Tetragonal LiZnPO4 from first principles

This crystal was built from LiCoPO4 (I-4) by replacing Co by Zn.

The geometry is from PBEsol (VASP, 520 eV cutoff) under symmetry constraints. Single-point runs followed with r2SCAN (VASP). Values from the machine-learned potential PET-OMat-S follow a separate relaxation.

Computing times, on virtual CPUs of a shared server
Method | k-points | One run
PBEsol (VASP) | 7×7×7 | 73 s on 1 CPU
r2SCAN (VASP) | 7×7×7 | 6.3 min on 2 CPUs
PET-OMat-S | n/a | under 1 s on 1 CPU
One run is the wall time to compute the 7-atom cell from scratch, at fixed geometry with those k-points, plus any analysis of its bands, orbitals and charges, which differs between methods.

The formation energy's elemental references include orthorhombic P.

Property | Method and value
Band gap (eV) | PBEsol gives 4.19, r2SCAN gives 4.87
Formation energy (eV/atom) | PBEsol gives −2.212
Volume per atom (Å³) | PBEsol gives 11.86, PET-OMat-S gives 12.30
Bulk modulus (GPa) | PET-OMat-S gives 62
Harmonic-mean electron mass (m_e) | PBEsol gives 0.530
Harmonic-mean hole mass (m_e) | PBEsol gives 2.72

In PBEsol the gap is indirect; the valence edge is mainly O p; the conduction edge is mainly O s and Zn s.

At 0 K, PET-OMat-S finds no imaginary vibration in a supercell of 56 atoms.

The crystal is tetragonal, I-4 (No. 82), with a = 4.728 Å, c = 7.427 Å. Its sites are Li 2b (0, 0, 1/2); O 8g (0.194, 0.311, 0.368); P 2c (0, 1/2, 1/4); Zn 2a (0, 0, 0). Li has 4 O at 1.99 Å; Zn has 4 O at 1.96 Å; P has 4 O at 1.55 Å.